Relaxed structures: HfTi2VS8

In HfTi2VS8, every Hf atom was replaced by Zr or Nb. Each began in the structure of HfTi2VS8, and the atoms and the lattice relaxed within its symmetry.

HfTi2VS8 (P2/m), spin-polarized, relaxed in r2SCAN (VASP):
{"group": "P2/m", "cell": {"a": 5.487, "b": 3.464, "c": 12.217, "beta": 90.25}, "sites": [["Hf", "1b", 0, 0.5, 0], ["S", "2m", 0.239, 0, 0.4238], ["S", "2m", 0.259, 0, 0.9158], ["S", "2n", 0.2532, 0.5, 0.1792], ["S", "2n", 0.2588, 0.5, 0.6639], ["Ti", "2m", 0.4998, 0, 0.2568], ["V", "1f", 0, 0.5, 0.5]]}

NbTi2VS8 (P2/m), spin-polarized, relaxed in r2SCAN (VASP) (doubtful):
{"group": "P2/m", "cell": {"a": 5.478, "b": 3.403, "c": 12.204, "beta": 90.62}, "sites": [["Nb", "1b", 0, 0.5, 0], ["S", "2m", 0.2442, 0, 0.4227], ["S", "2m", 0.2548, 0, 0.9179], ["S", "2n", 0.2522, 0.5, 0.1707], ["S", "2n", 0.2547, 0.5, 0.6684], ["Ti", "2m", 0.4898, 0, 0.2621], ["V", "1f", 0, 0.5, 0.5]]}
